Computed properties of Rb2K3Ba3 (Pmmm)

Rb2K3Ba3 was modelled from RbK3 (Cmmm; itself made from K by substitution) by making a 1 + 1 superlattice of K and Ba (010) planes ({110} on the underlying tetragonal axes).

How was it computed?
We optimised the atoms and lattice with plane-wave PBEsol in GPAW, keeping the symmetry. For comparison we relaxed it with the machine-learned potential PET-OMAD-S and PBE (ABINIT).

Computing times, on virtual CPUs of a shared server
Method | k-points | One run
PBEsol (GPAW) | 7×5×2 | 2.1 min on 4 CPUs
PBE (ABINIT) | 7×5×2 | not given
TPSS (Quantum ESPRESSO) | 7×5×2 | not given
PET-OMAD-S | n/a | under 1 s on 1 CPU
One run is the wall time to compute the 8-atom cell from scratch, at fixed geometry with those k-points, plus any analysis of its bands, orbitals and charges, which differs between methods.

A machine-learned potential finds that this structure, once disturbed, distorts and gains at least 5 meV per atom. The density of states is a broadened average over interpolated bands, and can be 20% or more from the value at the Fermi level itself.

Where are the atoms?
data_Rb2K3Ba3
_symmetry_space_group_name_H-M 'Pmmm'
_symmetry_Int_Tables_number 47
_cell_length_a 4.806
_cell_length_b 7.596
_cell_length_c 15.083
_cell_angle_alpha 90
_cell_angle_beta 90
_cell_angle_gamma 90
loop_
_atom_site_label
_atom_site_fract_x
_atom_site_fract_y
_atom_site_fract_z
Ba1 0 0 0.2391
K1 0.5 0.5 0.2356
Ba2 0.5 0 0
K2 0 0.5 0
Rb1 0.5 0 0.5
Rb2 0 0.5 0.5

What does the calculation predict?
Property | Method and value
Formation energy (eV/atom) | PBEsol gives 0.113, PET-OMAD-S gives 0.089, PBE gives 0.103
Volume per atom (Å³) | PBEsol gives 68.82, PET-OMAD-S gives 69.70, PBE gives 73.70
Density of states within 0.4 eV of E_F (states/eV per atom) | PBEsol gives 1.27, PBE gives 1.30

It has no band gap in PBEsol. Local-orbital vdW-DF-cx in the program SIESTA disagrees on the volume per atom, giving 60.82 Å³.

What is known of its stability?
At 0 K, PET-OMAD-S finds almost no stiffness against one strain. In PBEsol it is unstable against its elements.